Crystal record: CsRbPdBrCl5 (Imm2)

This crystal was modelled from Cs2PdCl6 (Fm-3m) by replacing 50% of the Cs by Rb in an ordered pattern, then replacing 16.7% of the Cl by Br in an ordered pattern.

How was it computed?
VASP relaxed the cell in r2SCAN, with PBE PAW potentials (Cl, Br, Rb_sv, Pd, Cs_sv), a 450 eV cutoff, Gaussian smearing of 0.02 eV. That geometry also served for the hybrid HSE06 (Quantum ESPRESSO). A copy was also relaxed with PBEsol (GPAW).

Computing times, on virtual CPUs of a shared AMD EPYC server
Method | k-points | One run
r2SCAN (VASP) | 4×4×4 | not given
PBEsol (GPAW) | 4×4×4 | 3.1 min on 2 CPUs
HSE06 (Quantum ESPRESSO) | 2×2×2 | not given
One run is the wall time to compute the 9-atom cell from scratch, at fixed geometry with those k-points, plus any analysis of its bands, orbitals and charges, which differs between methods.

The formation energy's elemental references include the Br2 molecule.

Where are the atoms?
The crystal is orthorhombic (Imm2). Its primitive cell in extended XYZ format, in Å:
9
Lattice="0 5.1243 5.1243 5.0271 -0.0248 5.1491 5.0271 5.1491 -0.0248" pbc="T T T"
Br 2.457 5.124 5.124
Cl 7.688 5.124 5.124
Cl 5.015 2.311 5.148
Cl 5.015 7.938 5.101
Cl 5.015 5.148 2.311
Cl 5.015 5.101 7.938
Pd 10.039 5.124 5.124
Rb 2.509 2.562 2.562
Cs 7.517 7.686 7.686

What is known of its stability?
At 0 K, the machine-learned potential PET-OMAD-S+D3(BJ) finds no imaginary vibration in a supercell of 72 atoms.

What does the calculation predict?
Band gap (eV): r2SCAN gives 1.22, HSE06 gives 2.02, PBEsol gives 0.94
Formation energy (eV/atom): r2SCAN gives −1.403, PBEsol gives −1.259
Volume per atom (Å³): r2SCAN gives 29.62, PBEsol gives 28.35

In r2SCAN the gap is indirect; the valence edge is mainly Br p and Cl p; the conduction edge is mainly Pd d and Cl p. The machine-learned potential PET-OMAD-S+D3(BJ) disagrees on the volume per atom, giving 26.15 Å³.